BiTeSe4 (P2/m)

The starting structure is a calculated one from the Alexandria database (agm005813590).

Our DFT code relaxed the cell in r2SCAN+D3(BJ), with our DFT code's soft PAW datasets, plane waves to 500 eV, Gaussian smearing of 0.1 eV. A copy was also relaxed with rVV10 (our DFT code).

Computing times, on virtual CPUs of a shared AMD EPYC server
Method | k-points | One run
r2SCAN+D3(BJ) (our DFT code) | 6×9×6 | 85 s on 1 CPU
r2SCAN+D3(BJ) (VASP) | 6×9×6 | not given
rVV10 (our DFT code) | 6×9×6 | 57 s on 1 CPU
r2SCAN (our DFT code) | 6×9×6 | 56 s on 1 CPU
mTASK (VASP) | 6×9×6 | not given
HSE06+D3(BJ) (our DFT code) | 6×9×6 | 69 s on 8 CPUs
One run is the wall time to compute the 6-atom cell from scratch, at fixed geometry with those k-points, plus any analysis of its bands, orbitals and charges, which differs between methods.

The density of states is a broadened average over interpolated bands, and can be 20% or more from the value at the Fermi level itself.

The crystal is monoclinic (P2/m). Its primitive cell in extended XYZ format, in Å:
6
Lattice="6.551 0 0.0375 0 3.9361 0 -2.5109 0 6.4054" pbc="T T T"
Se -0.076 0 4.82
Se 4.117 0 1.623
Se 1.146 1.968 1.768
Se 2.894 1.968 4.675
Te -1.255 1.968 3.203
Bi 0 0 0

Formation energy (eV/atom): r2SCAN+D3(BJ) gives −0.090, rVV10 gives −0.065
Volume per atom (Å³): r2SCAN+D3(BJ) gives 27.59, rVV10 gives 28.79
Bulk modulus (GPa): rVV10 gives 37
Density of states at E_F (states/eV per atom): r2SCAN+D3(BJ) gives 0.51, rVV10 gives 0.56
Highest phonon at Γ (cm⁻¹): rVV10 gives 189

It has no band gap in r2SCAN+D3(BJ), and the states at the Fermi level are mainly Se p. It has none in HSE06+D3(BJ) either.

At 0 K, local-orbital LDA in the program CP2K finds no imaginary vibration at the zone centre.